Relaxed structures: BeHgZnS3

Films of BeHgZnS3 with (100) faces were cut to different thicknesses. Each has the bulk's composition, and bare surfaces. Indices refer to the conventional cell of the ordered crystal (Imm2). The in-plane lattice was held at the bulk's, and all atoms relaxed.

BeHgZnS3 (Imm2), relaxed in r2SCAN+SOC:
{"group": "Imm2", "cell": {"a": 3.737, "b": 3.747, "c": 16.711}, "sites": [["Be", "2a", 0, 0, 0.9943], ["Hg", "2a", 0, 0, 0.6612], ["S", "2b", 0, 0.5, 0.2632], ["S", "2b", 0, 0.5, 0.5594], ["S", "2b", 0, 0.5, 0.9276], ["Zn", "2a", 0, 0, 0.3443]]}

The (100) surface of BeHgZnS3 (Imm2), 3.7 Å film, relaxed in HSE06:
12
Lattice="3.7608 0 0 0 16.722 0 0 0 14.8585" pbc="T T F"
S 0 14.825 5.502
Be 0 0.07 5.814
S 0 4.475 5.86
S 1.88 0.975 5.95
Zn 1.88 3.212 5.969
Hg 1.88 14.067 6.918
Hg 0 5.706 7.94
S 0 9.336 8.908
Zn 0 11.573 8.889
Be 1.88 8.431 9.045
S 1.88 12.836 8.998
S 1.88 6.464 9.357

The (100) surface of BeHgZnS3 (Imm2), 3.7 Å film, relaxed in PBEsol:
12
Lattice="3.7274 0 0 0 16.5843 0 0 0 14.8585" pbc="T T F"
S 0 14.716 5.52
S 0 4.426 5.847
Be 0 0.076 5.965
Zn 1.864 3.182 6.059
S 1.864 0.97 6.18
Hg 1.864 13.945 6.942
Hg 0 5.653 7.916
S 0 9.262 8.678
Zn 0 11.474 8.8
Be 1.864 8.368 8.894
S 1.864 12.719 9.012
S 1.864 6.424 9.339

The (100) surface of BeHgZnS3 (Imm2), 3.7 Å film, relaxed in r2SCAN:
12
Lattice="3.7494 0 0 0 16.7664 0 0 0 14.8585" pbc="T T F"
S 0 14.896 5.514
Be 0 0.082 5.927
S 0 4.451 5.858
Zn 1.875 3.208 6.043
S 1.875 0.986 6.129
Hg 1.875 14.101 6.939
Hg 0 5.717 7.92
S 0 9.37 8.73
Zn 0 11.591 8.816
Be 1.875 8.465 8.931
S 1.875 12.835 9.001
S 1.875 6.513 9.344

The (100) surface of BeHgZnS3 (Imm2), 5.6 Å film, relaxed in HSE06:
18
Lattice="3.7608 0 0 0 16.722 0 0 0 16.717" pbc="T T F"
S 0 3.986 6.215
S 0 9.435 6.418
S 0 15.74 6.48
Zn 1.88 2.858 6.773
Hg 1.88 14.202 6.824
Be 1.88 8.599 6.902
S 1.88 1.173 8.358
Hg 0 5.377 8.358
S 1.88 7.159 8.358
Zn 0 10.768 8.358
S 1.88 12.212 8.358
Be 0 16.71 8.358
Be 1.88 8.599 9.815
Zn 1.88 2.858 9.944
Hg 1.88 14.202 9.893
S 0 15.74 10.237
S 0 9.435 10.299
S 0 3.986 10.502

The (100) surface of BeHgZnS3 (Imm2), 5.6 Å film, relaxed in PBEsol:
18
Lattice="3.7274 0 0 0 16.5843 0 0 0 16.717" pbc="T T F"
S 0 3.954 6.206
S 0 9.37 6.418
S 0 15.626 6.476
Zn 1.864 2.858 6.814
Be 1.864 8.534 6.919
Hg 1.864 14.079 6.864
S 1.864 1.169 8.358
Hg 0 5.304 8.358
S 1.864 7.08 8.358
Zn 0 10.654 8.358
S 1.864 12.076 8.358
Be 0 16.575 8.358
Be 1.864 8.534 9.798
Zn 1.864 2.858 9.903
Hg 1.864 14.079 9.853
S 0 15.626 10.241
S 0 9.37 10.299
S 0 3.954 10.511

The (100) surface of BeHgZnS3 (Imm2), 5.6 Å film, relaxed in r2SCAN:
18
Lattice="3.7494 0 0 0 16.7664 0 0 0 16.717" pbc="T T F"
S 0 3.98 6.205
S 0 9.469 6.421
S 0 15.796 6.478
Zn 1.875 2.879 6.793
Hg 1.875 14.233 6.844
Be 1.875 8.624 6.902
Be 0 0.001 8.358
S 1.875 1.196 8.358
Hg 0 5.372 8.358
S 1.875 7.176 8.358
Zn 0 10.785 8.358
S 1.875 12.215 8.358
Be 1.875 8.624 9.815
Zn 1.875 2.879 9.924
Hg 1.875 14.233 9.873
S 0 15.796 10.239
S 0 9.469 10.296
S 0 3.98 10.512

The (100) surface of BeHgZnS3 (Imm2), 7.4 Å film, relaxed in HSE06:
24
Lattice="3.7608 0 0 0 16.722 0 0 0 18.5754" pbc="T T F"
S 0 3.923 6.156
S 0 9.36 6.41
S 0 15.791 6.452
Zn 1.88 2.851 6.867
Be 1.88 8.609 7.001
Hg 1.88 14.292 6.973
Hg 0 5.544 8.006
Zn 0 10.896 8.155
Be 0 0.043 8.259
S 1.88 12.269 8.329
S 1.88 1.187 8.411
S 1.88 7.207 8.489
S 0 15.568 10.086
S 0 3.908 10.247
S 0 9.548 10.165
Be 1.88 8.404 10.316
Zn 1.88 2.535 10.421
Hg 1.88 13.905 10.57
Be 0 0.248 11.574
Hg 0 5.931 11.602
Zn 0 11.212 11.708
S 1.88 7.43 12.123
S 1.88 0.999 12.165
S 1.88 12.284 12.42

The (100) surface of BeHgZnS3 (Imm2), 7.4 Å film, relaxed in PBEsol:
24
Lattice="3.7274 0 0 0 16.5843 0 0 0 18.5754" pbc="T T F"
S 0 3.912 6.179
S 0 9.284 6.423
S 0 15.676 6.437
Zn 1.864 2.869 6.911
Be 1.864 8.537 7.034
Hg 1.864 14.178 7
Hg 0 5.463 8.09
Zn 0 10.778 8.17
Be 0 0.048 8.253
S 1.864 12.14 8.314
S 1.864 1.188 8.409
S 1.864 7.143 8.525
S 0 15.435 10.05
S 0 9.48 10.166
S 0 3.847 10.261
Be 1.864 8.34 10.322
Zn 1.864 2.486 10.405
Hg 1.864 13.755 10.486
Be 0 0.244 11.541
Hg 0 5.885 11.575
Zn 0 11.161 11.664
S 1.864 7.383 12.139
S 1.864 0.992 12.152
S 1.864 12.204 12.397

The (100) surface of BeHgZnS3 (Imm2), 7.4 Å film, relaxed in r2SCAN:
24
Lattice="3.7494 0 0 0 16.7664 0 0 0 18.5754" pbc="T T F"
S 0 3.915 6.16
S 0 9.392 6.417
S 0 15.847 6.445
Zn 1.875 2.871 6.893
Be 1.875 8.633 7.006
Hg 1.875 14.327 6.999
Hg 0 5.545 8.013
Zn 0 10.918 8.153
Be 0 0.054 8.252
S 1.875 12.278 8.321
S 1.875 1.208 8.416
S 1.875 7.229 8.499
S 0 15.612 10.077
S 0 9.591 10.16
S 0 3.894 10.255
Be 1.875 8.437 10.323
Zn 1.875 2.534 10.422
Hg 1.875 13.928 10.563
Be 0 0.249 11.569
Hg 0 5.944 11.576
Zn 0 11.255 11.682
S 1.875 7.464 12.13
S 1.875 1.008 12.159
S 1.875 12.298 12.415

The (100) surface of BeHgZnS3 (Imm2), 7.4 Å film, relaxed in r2SCAN+SOC:
24
Lattice="3.7472 0 0 0 16.7115 0 0 0 18.5754" pbc="T T F"
S 0 3.913 6.163
S 0 9.363 6.413
S 0 15.783 6.448
Zn 1.874 2.869 6.895
Be 1.874 8.603 7.001
Hg 1.874 14.279 7.002
Hg 0 5.528 8.018
Zn 0 10.882 8.154
Be 0 0.05 8.254
S 1.874 12.242 8.324
S 1.874 1.202 8.415
S 1.874 7.2 8.495
S 0 15.556 10.08
S 0 9.558 10.16
S 0 3.886 10.252
Be 1.874 8.405 10.321
Zn 1.874 2.526 10.421
Hg 1.874 13.884 10.557
Be 0 0.247 11.575
Hg 0 5.923 11.574
Zn 0 11.225 11.681
S 1.874 7.427 12.128
S 1.874 1.007 12.163
S 1.874 12.269 12.412
